Relaxed structures: VO2

Films of VO2 were cut with (010), (100) or (110) faces. Each has the bulk's composition, and bare surfaces. The in-plane lattice was held at the bulk's, and all atoms relaxed.

VO2 (Cmcm), spin-polarized, relaxed in r2SCAN:
{"group": "Cmcm", "cell": {"a": 5.565, "b": 8.222, "c": 6.162}, "sites": [["O", "8f", 0, 0.2338, 0.5333], ["O", "8g", 0.233, 0.0237, 0.25], ["V", "4a", 0, 0, 0], ["V", "4c", 0, 0.3559, 0.75]]}

The (010) surface of VO2 (Cmcm), 10.4 Å film, spin-polarized, relaxed in r2SCAN:
30
Lattice="6.0659 0 0 0 5.6062 0 0 0 23.0411" pbc="T T F"
V 4.549 2.803 6.6
O 0.199 0 7.244
O 2.834 0 7.244
O 3.197 2.803 7.603
O 5.902 2.803 7.603
V 1.516 0 8.182
O 1.516 1.52 9.284
O 1.516 4.086 9.284
V 0.038 2.803 9.446
V 2.995 2.803 9.446
O 4.549 1.508 9.656
O 4.549 4.099 9.656
V 4.549 0 10.622
O 0.199 2.803 11.411
O 2.834 2.803 11.411
O 3.232 0 11.63
O 5.867 0 11.63
V 1.516 2.803 12.419
O 1.516 1.296 13.385
O 1.516 4.311 13.385
V 3.071 0 13.595
V 6.028 0 13.595
O 4.549 1.283 13.757
O 4.549 4.323 13.757
V 4.549 2.803 14.859
O 0.164 0 15.438
O 2.869 0 15.438
O 3.232 2.803 15.798
O 5.867 2.803 15.798
V 1.516 0 16.442

The (010) surface of VO2 (Cmcm), 10.4 Å film, spin-polarized, relaxed in PBEsol:
30
Lattice="5.8957 0 0 0 5.6187 0 0 0 23.0411" pbc="T T F"
V 4.422 2.809 6.605
O 0.154 0 7.159
O 2.794 0 7.159
O 3.095 2.809 7.624
O 5.749 2.809 7.624
V 1.474 0 8.105
O 1.474 1.483 9.252
O 1.474 4.135 9.252
V 0.072 2.809 9.457
V 2.876 2.809 9.457
O 4.422 1.522 9.649
O 4.422 4.097 9.649
V 4.422 0 10.607
O 0.17 2.809 11.404
O 2.778 2.809 11.404
O 3.118 0 11.637
O 5.726 0 11.637
V 1.474 2.809 12.434
O 1.474 1.287 13.392
O 1.474 4.332 13.392
V 3.02 0 13.584
V 5.824 0 13.584
O 4.422 1.326 13.789
O 4.422 4.293 13.789
V 4.422 2.809 14.936
O 0.147 0 15.417
O 2.801 0 15.417
O 3.102 2.809 15.882
O 5.741 2.809 15.882
V 1.474 0 16.437

The (100) surface of VO2 (Cmcm), 8.4 Å film, spin-polarized, relaxed in r2SCAN:
36
Lattice="6.0659 0 0 0 8.2816 0 0 0 21.256" pbc="T T F"
O 1.516 4.051 6.687
O 4.549 4.231 6.687
V 0 4.141 7.632
V 3.033 4.141 7.632
O 3.164 2.194 7.714
O 5.935 2.194 7.714
O 0.131 6.088 7.714
O 2.902 6.088 7.714
V 4.549 1.284 7.959
V 1.516 6.997 7.959
O 1.516 3.972 9.158
O 4.549 4.31 9.158
O 4.549 0.158 9.329
O 1.516 8.124 9.329
V 0 0 10.628
V 3.033 0 10.628
O 0.192 1.949 10.628
O 2.841 1.949 10.628
V 1.516 2.984 10.628
V 4.549 5.297 10.628
O 3.225 6.333 10.628
O 5.874 6.333 10.628
O 4.549 0.158 11.927
O 1.516 8.124 11.927
O 1.516 3.972 12.098
O 4.549 4.31 12.098
V 4.549 1.284 13.297
V 1.516 6.997 13.297
O 3.164 2.194 13.542
O 5.935 2.194 13.542
O 0.131 6.088 13.542
O 2.902 6.088 13.542
V 0 4.141 13.624
V 3.033 4.141 13.624
O 1.516 4.051 14.569
O 4.549 4.231 14.569

The (100) surface of VO2 (Cmcm), 8.4 Å film, spin-polarized, relaxed in PBEsol:
36
Lattice="5.8957 0 0 0 8.2978 0 0 0 21.256" pbc="T T F"
O 1.474 4.078 6.661
O 4.422 4.22 6.661
V 0 4.149 7.646
V 2.948 4.149 7.646
O 3.052 2.212 7.713
O 5.791 2.212 7.713
O 0.105 6.085 7.713
O 2.843 6.085 7.713
V 4.422 1.284 7.952
V 1.474 7.014 7.952
O 1.474 3.98 9.145
O 4.422 4.318 9.145
O 4.422 0.145 9.328
O 1.474 8.153 9.328
V 0 0 10.628
V 2.948 0 10.628
O 0.165 1.93 10.628
O 2.783 1.93 10.628
V 1.474 2.983 10.628
V 4.422 5.314 10.628
O 3.112 6.367 10.628
O 5.731 6.367 10.628
O 4.422 0.145 11.928
O 1.474 8.153 11.928
O 1.474 3.98 12.111
O 4.422 4.318 12.111
V 4.422 1.284 13.304
V 1.474 7.014 13.304
O 3.052 2.212 13.543
O 5.791 2.212 13.543
O 0.105 6.085 13.543
O 2.843 6.085 13.543
V 0 4.149 13.61
V 2.948 4.149 13.61
O 1.474 4.078 14.595
O 4.422 4.22 14.595

The (110) surface of VO2 (Cmcm), 14.0 Å film, spin-polarized, relaxed in r2SCAN:
36
Lattice="6.0659 0 0 0 5.0003 0 0 0 25.6082" pbc="T T F"
V 4.549 4.443 6.649
O 3.187 0.345 6.973
O 5.912 0.345 6.973
O 1.516 2.45 7.217
O 4.549 2.742 7.215
V 0.067 1.915 8.112
V 2.966 1.915 8.112
O 1.516 0.997 9.211
O 4.549 1.285 9.325
O 0.182 3.524 9.287
O 2.851 3.524 9.287
V 1.516 4.328 9.847
V 4.549 1.278 11.121
O 3.227 2.104 11.696
O 5.871 2.104 11.696
O 1.516 4.306 11.65
O 4.549 4.62 11.802
V 0 3.713 12.804
V 3.033 3.713 12.804
O 1.516 2.807 13.806
O 0.194 0.323 13.912
O 2.839 0.323 13.912
O 4.549 3.121 13.958
V 1.516 1.148 14.487
V 4.549 3.099 15.761
O 1.516 1.141 16.283
O 3.215 3.903 16.321
O 5.884 3.903 16.321
O 4.549 1.429 16.397
V 3.1 0.511 17.496
V 5.999 0.511 17.496
O 1.516 4.685 18.394
O 4.549 4.977 18.392
O 0.154 2.081 18.635
O 2.879 2.081 18.635
V 1.516 2.984 18.959

The (110) surface of VO2 (Cmcm), 14.0 Å film, spin-polarized, relaxed in PBEsol:
36
Lattice="5.8957 0 0 0 5.0106 0 0 0 25.6082" pbc="T T F"
V 4.422 4.413 6.725
O 3.06 0.332 7.037
O 5.784 0.332 7.037
O 1.474 2.51 7.11
O 4.422 2.691 7.21
V 0.11 1.882 8.108
V 2.838 1.882 8.108
O 1.474 0.968 9.176
O 0.148 3.46 9.267
O 2.8 3.46 9.267
O 4.422 1.277 9.356
V 1.474 4.292 9.83
V 4.422 1.29 11.126
O 1.474 4.321 11.631
O 3.109 2.14 11.717
O 5.734 2.14 11.717
O 4.422 4.621 11.817
V 0 3.721 12.804
V 2.948 3.721 12.804
O 1.474 2.822 13.791
O 0.161 0.291 13.892
O 2.787 0.291 13.892
O 4.422 3.121 13.977
V 1.474 1.142 14.482
V 4.422 3.15 15.778
O 1.474 1.154 16.252
O 3.096 3.982 16.341
O 5.748 3.982 16.341
O 4.422 1.464 16.432
V 3.058 0.549 17.5
V 5.786 0.549 17.5
O 1.474 4.751 18.398
O 4.422 4.933 18.498
O 0.112 2.099 18.571
O 2.836 2.099 18.571
V 1.474 3.03 18.884
